Relaxed structures: Sn2S2SeTe

One point defect at a time was put into Sn2S2SeTe: Se-on-S antisite (site 1 of 4); H interstitial. The perfect cell has 36 atoms. Its lattice was held, and the atoms relaxed.

Sn2S2SeTe (P3m1), relaxed in PBE+D3(BJ):
{"group": "P3m1", "cell": {"a": 3.8, "c": 24.122}, "sites": [["S", "1b", "1/3", "2/3", 0.3608], ["S", "1b", "1/3", "2/3", 0.8844], ["S", "1c", "2/3", "1/3", 0.0043], ["S", "1c", "2/3", "1/3", 0.2481], ["Se", "1a", 0, 0, 0.1219], ["Se", "1a", 0, 0, 0.6204], ["Sn", "1a", 0, 0, 0.4201], ["Sn", "1a", 0, 0, 0.9449], ["Sn", "1b", "1/3", "2/3", 0.188], ["Sn", "1b", "1/3", "2/3", 0.6876], ["Te", "1c", "2/3", "1/3", 0.5014], ["Te", "1c", "2/3", "1/3", 0.7679]]}

A neutral Se-on-S antisite (site 1 of 4) in Sn2S2SeTe (P3m1), 36-atom cell, relaxed in PBE+D3(BJ):
{"group": "P31m", "cell": {"a": 6.581, "c": 24.122}, "sites": [["S", "1a", 0, 0, 0.6394], ["S", "2b", "1/3", "2/3", 0.1142], ["S", "2b", "1/3", "2/3", 0.6394], ["S", "3c", 0, 0.6666, 0.7513], ["S", "3c", 0, 0.6673, 0.9943], ["Se", "1a", 0, 0, 0.121], ["Se", "3c", 0, 0.3277, 0.3806], ["Se", "3c", 0, 0.3333, 0.8775], ["Sn", "1a", 0, 0, 0.3102], ["Sn", "1a", 0, 0, 0.8114], ["Sn", "2b", "1/3", "2/3", 0.3149], ["Sn", "2b", "1/3", "2/3", 0.8114], ["Sn", "3c", 0, 0.3334, 0.5801], ["Sn", "3c", 0, 0.3375, 0.0538], ["Te", "3c", 0, 0.6577, 0.2329], ["Te", "3c", 0, 0.6664, 0.4989]]}

A neutral H interstitial in Sn2S2SeTe (P3m1), 36-atom cell, relaxed in PBE+D3(BJ):
37
Lattice="5.6993 3.2905 0 5.6993 -3.2905 0 0 0 -24.1219" pbc="T T T"
Sn 5.699 -3.265 -22.81
Sn 3.8 0.025 -22.81
Sn 7.599 0.025 -22.809
S 3.799 -2.167 -21.354
S 7.599 -2.168 -21.355
S 5.699 1.123 -21.354
Te 5.707 -1.063 -18.575
Te 9.491 -1.063 -18.575
Te 1.9 -1.048 -18.574
Sn 3.797 -2.155 -16.646
Sn 7.599 -2.152 -16.621
Sn 5.701 1.135 -16.646
Se 5.681 -3.257 -15.015
Se 3.818 0.033 -15.015
Se 7.599 0.049 -15.011
Te 1.9 -0.983 -12.204
Te 5.697 -1.098 -12.13
Te 3.802 2.192 -12.13
Sn 7.599 0.218 -10.335
Sn 3.855 0.012 -10.217
Sn 11.343 0.012 -10.217
S 3.8 -2.151 -8.76
S 5.698 1.14 -8.76
S 1.9 1.015 -8.716
H 1.9 0.045 -7.696
S 5.708 -1.091 -5.966
S 9.491 -1.091 -5.966
S 1.9 -1.074 -5.946
Sn 3.825 -2.19 -4.511
Sn 7.599 -2.168 -4.477
Sn 5.674 1.101 -4.511
Se 5.697 -3.287 -2.909
Se 3.802 0.004 -2.909
Se 7.599 0.04 -2.921
S 1.9 -1.073 -0.122
S 5.701 -1.072 -0.124
S 9.497 -1.072 -0.124
